Relaxed structures: TaNbO2S2

Sheets with different numbers of (100) layers were taken from layered TaNbO2S2, stacked as in the bulk. Indices refer to the conventional cell of the ordered crystal (Cm). Each sheet stands free in vacuum, and its atoms and in-plane lattice relaxed.

A sheet of TaNbO2S2 (Cm), 1 layer, relaxed in PBE+D3(BJ) (VASP):
6
Lattice="5.2993 0 0 0 3.1699 0 0 0 16.3985" pbc="T T F"
S 3.478 0 6.495
O 0.867 1.585 7.15
Ta 0.056 0 8.125
Nb 2.711 1.585 8.272
O 3.548 0 9.241
S 0.818 1.585 9.904

A sheet of TaNbO2S2 (Cm), 2 layers, relaxed in PBE+D3(BJ) (VASP):
12
Lattice="5.2992 0 0 0 3.1674 0 0 0 22.0718" pbc="T T F"
S 3.493 0 6.47
O 0.882 1.584 7.124
Ta 0.071 0 8.103
Nb 2.726 1.584 8.247
O 3.564 0 9.214
S 0.833 1.584 9.876
S 3.462 1.584 12.196
O 0.849 0 12.85
Ta 0.04 1.584 13.824
Nb 2.692 0 13.966
O 3.531 1.584 14.939
S 0.802 0 15.603
